Crystal record: VW3MoC5 (Cm)

This crystal was built from VW3MoN5 (Cm; itself made from WN by substitution) by replacing N by C.

How was it computed?
The geometry is from r2SCAN (VASP, 520 eV cutoff) under symmetry constraints. Values from the machine-learned potential SevenNet-l3i5 follow a separate relaxation.

Computing times, on virtual CPUs of a shared Intel Xeon server
Method | k-points | One run
r2SCAN (VASP) | 10×5×10 | not given
r2SCAN (GPAW) | 10×5×10 | 16 min on 8 CPUs
r2SCAN+rVV10 (VASP) | 10×5×10 | not given
SevenNet-l3i5 | n/a | under 1 s on 1 CPU
One run is the wall time to compute the 10-atom cell from scratch, at fixed geometry with those k-points, plus any analysis of its bands, orbitals and charges, which differs between methods.

The formation energy's elemental references include diamond-cubic C. The density of states is a broadened average over interpolated bands, and can be 20% or more from the value at the Fermi level itself.

Where are the atoms?
{"space_group": "Cm (No. 8)", "abc_angstrom": [12.291, 2.904, 5.75], "angles": [90, 95.1, 90], "sites": [["C", "2a", 0.5331, 0, 0.1322], ["C", "2a", 0.1342, 0, 0.5355], ["C", "2a", 0.7339, 0, 0.931], ["C", "2a", 0.3331, 0, 0.3347], ["C", "2a", 0.9324, 0, 0.733], ["V", "2a", 0.3006, 0, 0.7011], ["Mo", "2a", 0.4984, 0, 0.5025], ["W", "2a", 0.1017, 0, 0.8979], ["W", "2a", 0.7003, 0, 0.3023], ["W", "2a", 0.899, 0, 0.0964]]}

What does the calculation predict?
Formation energy (eV/atom): r2SCAN gives −0.204, SevenNet-l3i5 gives −0.248
Volume per atom (Å³): r2SCAN gives 10.22, SevenNet-l3i5 gives 10.30
Bulk modulus (GPa): SevenNet-l3i5 gives 376
Density of states within 0.4 eV of E_F (states/eV per atom): r2SCAN gives 0.38

It has no band gap in r2SCAN, and the states at the Fermi level are mainly W d and V d.

What is known of its stability?
At 0 K, SevenNet-l3i5 finds no imaginary vibration in a supercell of 20 atoms.